Crystal record: LaPtAl (C2/m)

LaPtAl was derived from LaNiAl (C2/m) by replacing Ni by Pt.

How was it computed?
The geometry is from r2SCAN (our DFT code, 500 eV cutoff) under symmetry constraints. Values from the hybrid HSE06 (our DFT code), PBEsol (our DFT code) and the machine-learned potential MACE-MPA-0 follow a separate relaxation.

Computing times, on virtual CPUs of a shared AMD EPYC server
Method | k-points | One run
r2SCAN (our DFT code) | 10×10×8 | 2.2 min on 1 CPU
PBEsol (our DFT code) | 10×10×8 | 75 s on 1 CPU
r2SCAN+rVV10 (our DFT code) | 10×10×8 | 2.4 min on 4 CPUs
OFR2 (VASP) | 10×10×8 | not given
HSE06 (our DFT code) | 8×8×7 | 54 s on 8 CPUs
MACE-MPA-0 | n/a | under 1 s on 1 CPU
One run is the wall time to compute the 6-atom cell from scratch, at fixed geometry with those k-points, plus any analysis of its bands, orbitals and charges, which differs between methods.

HSE06 tends to make a metal's bands too wide and its moments too large, so a GGA is often nearer to measurement. The density of states is a broadened average over interpolated bands, and can be 20% or more from the value at the Fermi level itself.

Where are the atoms?
data_LaPtAl
_symmetry_space_group_name_H-M 'C2/m'
_symmetry_Int_Tables_number 12
_cell_length_a 11.452
_cell_length_b 4.473
_cell_length_c 5.551
_cell_angle_alpha 90
_cell_angle_beta 99.27
_cell_angle_gamma 90
loop_
_atom_site_label
_atom_site_fract_x
_atom_site_fract_y
_atom_site_fract_z
Al1 0.4027 0 0.1561
Pt1 0.8008 0 0.1575
La1 0.1205 0 0.3193

What does the calculation predict?
Property | r2SCAN | HSE06 | PBEsol | MACE-MPA-0
Formation energy (eV/atom) | −1.043 | −1.091 | −0.923 | −0.980
Volume per atom (Å³) | 23.39 | 23.28 | 22.58 | 23.71
Bulk modulus (GPa) | 76 | n/a | 81 | 70
Density of states at E_F (states/eV per atom) | 0.54 | 0.41 | 0.56 | n/a
Shear modulus (GPa) | 33 | n/a | 35 | 27
Debye temperature from elasticity (K) | 229 | n/a | 233 | 206
Highest phonon at Γ (cm⁻¹) | n/a | n/a | 324 | 310

It has no band gap in r2SCAN. It has none in HSE06 either.

What is known of its stability?
At 0 K, PBEsol finds no imaginary vibration at the zone centre.